Crystal record: BaSrO4 (Pmmm)

BaSrO4 was built from SrO2 (Immm) by making a 1 + 1 superlattice of Sr and Ba (001) planes.

Structure relaxed by r2SCAN in our DFT code. Also run on that structure: the hybrid HSE06 (VASP). Relaxed separately: PBEsol (our DFT code).

Computing times, on virtual CPUs of a shared AMD EPYC server
Method | k-points | One run
r2SCAN (our DFT code) | 6×5×5 | 30 s on 1 CPU
PBEsol (our DFT code) | 6×5×5 | 21 s on 1 CPU
r2SCAN+D3(BJ)-ATM (our DFT code) | 6×5×5 | 17 s on 1 CPU
mBEEF (VASP) | 6×5×5 | not given
HSE06 (VASP) | 3×3×3 | not given
DD-r2SCANH (VASP) | 3×3×3 | not given
RPA@r2SCAN (VASP) | n/a | not given
One run is the wall time to compute the 6-atom cell from scratch, at fixed geometry with those k-points, plus any analysis of its bands, orbitals and charges, which differs between methods. One run of DD-r2SCANH (VASP) leaves out the run for its permittivity. The RPA's time for a cell covers about twenty starts of its program, on the primitive cell and several k-meshes, which count as one run.

A machine-learned potential finds that this structure, once disturbed, distorts and gains at least 11 meV per atom.

Property | r2SCAN | HSE06 | PBEsol
Band gap (eV) | 2.19 | 3.69 | 1.67
Formation energy (eV/atom) | −2.007 | n/a | −1.919
Volume per atom (Å³) | 16.88 | n/a | 16.46
Mean static permittivity | 11.1 | n/a | 12.2
Long-wavelength refractive index | 1.76 | n/a | 1.84

In r2SCAN the gap is nearly direct in this ordered cell; the valence edge is mainly O p. The hybrid DD-r2SCANH in the program VASP disagrees on the band gap, giving 5.48 eV. The cohesive energies that follow leave out zero-point motion and spin-orbit coupling. Auxiliary-field quantum Monte Carlo (AFQMC, in our DFT code with VASP) gives a cohesive energy of 4.46 ± 0.08 eV/atom at the r2SCAN geometry, while PBEsol gives 4.82, r2SCAN gives 4.52, Hartree-Fock gives 2.34 and the RPA on Hartree-Fock's orbitals gives 4.02.

At 0 K, r2SCAN finds no imaginary vibration at the zone centre, though PBEsol finds it unstable, with imaginary vibration at the zone centre (down to 43i cm⁻¹). The RPA's numerical error is about 5 meV per atom in a crystal with a clear gap and 15 in one without, or at times three times that, so it doesn't resolve smaller differences. In RPA@r2SCAN (VASP), at the r2SCAN geometry, this crystal's formation energy from the elements is −2.081 eV/atom.

data_BaSrO4
_symmetry_space_group_name_H-M 'Pmmm'
_symmetry_Int_Tables_number 47
_cell_length_a 4.381
_cell_length_b 4.533
_cell_length_c 5.099
_cell_angle_alpha 90
_cell_angle_beta 90
_cell_angle_gamma 90
loop_
_atom_site_label
_atom_site_fract_x
_atom_site_fract_y
_atom_site_fract_z
O1 0.5 0.3363 0
O2 0 0.1663 0.5
Ba1 0 0 0
Sr1 0.5 0.5 0.5

Ba has 8 O at 2.66 to 2.67 Å; Sr has 8 O at 2.66 Å.